Relaxed structures: Hf4GeC2P

Films of Hf4GeC2P with (11-20) faces were cut to different thicknesses. Each has the bulk's composition, and bare surfaces. Indices refer to the conventional cell of the ordered crystal (P-6m2). The in-plane lattice was held at the bulk's, and all atoms relaxed.

The (11-20) surface of Hf4GeC2P (P-6m2), 5.0 Å film, relaxed in r2SCAN:
24
Lattice="12.6649 0 0 0 5.8257 0 0 0 16.3241" pbc="T T F"
P 6.332 1.25 6.175
Hf 4.499 3.02 6.53
Hf 8.166 3.02 6.53
Hf 2.25 0.871 6.573
Hf 10.415 0.871 6.573
C 3.359 4.871 6.654
C 9.305 4.871 6.654
Ge 0 2.448 6.805
Ge 0 0.035 8.162
Hf 4.69 0.04 8.162
Hf 7.975 0.04 8.162
C 3.402 1.956 8.162
C 9.262 1.956 8.162
P 6.332 3.873 8.162
Hf 2.035 3.955 8.162
Hf 10.63 3.955 8.162
Ge 0 2.448 9.519
C 3.359 4.871 9.67
C 9.305 4.871 9.67
Hf 2.25 0.871 9.751
Hf 10.415 0.871 9.751
Hf 4.499 3.02 9.794
Hf 8.166 3.02 9.794
P 6.332 1.25 10.149

The (11-20) surface of Hf4GeC2P (P-6m2), 5.0 Å film, relaxed in PBEsol:
24
Lattice="12.687 0 0 0 5.7574 0 0 0 16.3241" pbc="T T F"
P 6.344 1.213 6.242
Hf 4.513 2.979 6.544
Hf 8.174 2.979 6.544
Hf 2.253 0.867 6.589
Hf 10.434 0.867 6.589
C 3.367 4.814 6.654
C 9.32 4.814 6.654
Ge 0 2.446 6.814
Ge 0 0.033 8.162
Hf 4.701 0.045 8.162
Hf 7.986 0.045 8.162
C 3.4 1.942 8.162
C 9.287 1.942 8.162
P 6.344 3.811 8.162
Hf 2.061 3.898 8.162
Hf 10.626 3.898 8.162
Ge 0 2.446 9.51
Hf 2.253 0.867 9.736
Hf 10.434 0.867 9.736
C 3.367 4.814 9.67
C 9.32 4.814 9.67
Hf 4.513 2.979 9.78
Hf 8.174 2.979 9.78
P 6.344 1.213 10.082

The (11-20) surface of Hf4GeC2P (P-6m2), 6.6 Å film, relaxed in r2SCAN:
32
Lattice="12.6649 0 0 0 5.8257 0 0 0 17.9861" pbc="T T F"
P 6.332 1.229 6.221
Hf 2.203 0.853 6.544
Hf 10.462 0.853 6.544
Hf 4.484 3.012 6.532
Hf 8.181 3.012 6.532
C 3.318 4.865 6.666
C 9.346 4.865 6.666
Ge 0 2.372 7.298
Ge 0 5.716 7.838
P 6.332 3.913 8.044
Hf 4.654 0.071 8.082
Hf 8.011 0.071 8.082
C 3.381 1.995 8.107
C 9.283 1.995 8.107
Hf 2.083 3.95 8.221
Hf 10.582 3.95 8.221
Hf 2.083 1.038 9.765
Hf 10.582 1.038 9.765
P 6.332 1.001 9.942
Hf 4.654 2.983 9.904
Hf 8.011 2.983 9.904
C 3.381 4.907 9.879
C 9.283 4.907 9.879
Ge 0 2.803 10.149
Ge 0 5.285 10.688
C 3.318 1.952 11.32
C 9.346 1.952 11.32
Hf 2.203 3.766 11.442
Hf 10.462 3.766 11.442
Hf 4.484 0.099 11.454
Hf 8.181 0.099 11.454
P 6.332 4.142 11.765

The (11-20) surface of Hf4GeC2P (P-6m2), 6.6 Å film, relaxed in PBEsol:
32
Lattice="12.687 0 0 0 5.7574 0 0 0 17.9861" pbc="T T F"
P 6.344 1.207 6.292
Hf 2.207 0.853 6.574
Hf 10.48 0.853 6.574
Hf 4.503 2.982 6.563
Hf 8.184 2.982 6.563
C 3.319 4.806 6.664
C 9.368 4.806 6.664
Ge 0 2.365 7.32
Ge 0 5.633 7.856
Hf 4.652 0.067 8.1
Hf 8.035 0.067 8.1
C 3.383 1.973 8.119
C 9.304 1.973 8.119
P 6.344 3.86 8.065
Hf 2.103 3.897 8.232
Hf 10.584 3.897 8.232
Hf 2.103 1.018 9.754
Hf 10.584 1.018 9.754
P 6.344 0.981 9.921
Hf 4.652 2.945 9.886
Hf 8.035 2.945 9.886
C 3.383 4.851 9.867
C 9.304 4.851 9.867
Ge 0 2.754 10.13
Ge 0 5.244 10.666
C 3.319 1.928 11.323
C 9.368 1.928 11.323
Hf 4.503 0.103 11.424
Hf 8.184 0.103 11.424
Hf 2.207 3.732 11.412
Hf 10.48 3.732 11.412
P 6.344 4.086 11.695

The (11-20) surface of Hf4GeC2P (P-6m2), 8.3 Å film, relaxed in r2SCAN:
40
Lattice="12.6649 0 0 0 5.8257 0 0 0 19.6482" pbc="T T F"
P 6.332 1.227 6.131
Hf 2.162 0.844 6.577
Hf 10.503 0.844 6.577
Hf 4.516 3.005 6.562
Hf 8.149 3.005 6.562
C 3.314 4.846 6.638
C 9.351 4.846 6.638
Ge 0 2.463 6.81
Ge 0 0.015 8.018
Hf 4.624 0.044 8.1
Hf 8.041 0.044 8.1
C 3.339 1.953 8.109
C 9.326 1.953 8.109
Hf 2.047 3.915 8.144
P 6.332 3.909 8.076
Hf 10.617 3.915 8.144
Hf 2.094 0.972 9.824
P 6.332 1.023 9.824
Hf 10.571 0.972 9.824
Ge 0 2.867 9.824
Hf 4.555 2.947 9.824
Hf 8.11 2.947 9.824
C 3.317 4.883 9.824
C 9.348 4.883 9.824
Hf 4.624 0.044 11.548
Hf 8.041 0.044 11.548
C 3.339 1.953 11.54
C 9.326 1.953 11.54
Hf 2.047 3.915 11.504
Hf 10.617 3.915 11.504
Ge 0 0.015 11.631
P 6.332 3.909 11.572
Ge 0 2.463 12.839
C 3.314 4.846 13.01
C 9.351 4.846 13.01
Hf 2.162 0.844 13.071
Hf 10.503 0.844 13.071
Hf 4.516 3.005 13.086
Hf 8.149 3.005 13.086
P 6.332 1.227 13.518

The (11-20) surface of Hf4GeC2P (P-6m2), 8.3 Å film, relaxed in PBEsol:
40
Lattice="12.687 0 0 0 5.7574 0 0 0 19.6482" pbc="T T F"
P 6.344 1.199 6.224
Hf 2.16 0.841 6.607
Hf 10.527 0.841 6.607
Hf 4.52 2.962 6.589
Hf 8.167 2.962 6.589
C 3.319 4.791 6.653
C 9.368 4.791 6.653
Ge 0 2.465 6.859
Ge 0 0.018 8.07
Hf 4.632 0.041 8.117
Hf 8.055 0.041 8.117
C 3.341 1.932 8.126
C 9.346 1.932 8.126
P 6.344 3.848 8.101
Hf 2.067 3.867 8.167
Hf 10.62 3.867 8.167
Hf 2.109 0.96 9.824
P 6.344 1.004 9.824
Hf 10.578 0.96 9.824
Ge 0 2.845 9.824
Hf 4.56 2.911 9.824
Hf 8.127 2.911 9.824
C 3.332 4.827 9.824
C 9.355 4.827 9.824
Hf 4.632 0.041 11.532
Hf 8.055 0.041 11.532
C 3.341 1.932 11.522
C 9.346 1.932 11.522
P 6.344 3.848 11.548
Hf 2.067 3.867 11.481
Hf 10.62 3.867 11.481
Ge 0 0.018 11.578
Ge 0 2.465 12.789
Hf 2.16 0.841 13.041
Hf 10.527 0.841 13.041
C 3.319 4.791 12.996
C 9.368 4.791 12.996
Hf 4.52 2.962 13.059
Hf 8.167 2.962 13.059
P 6.344 1.199 13.424
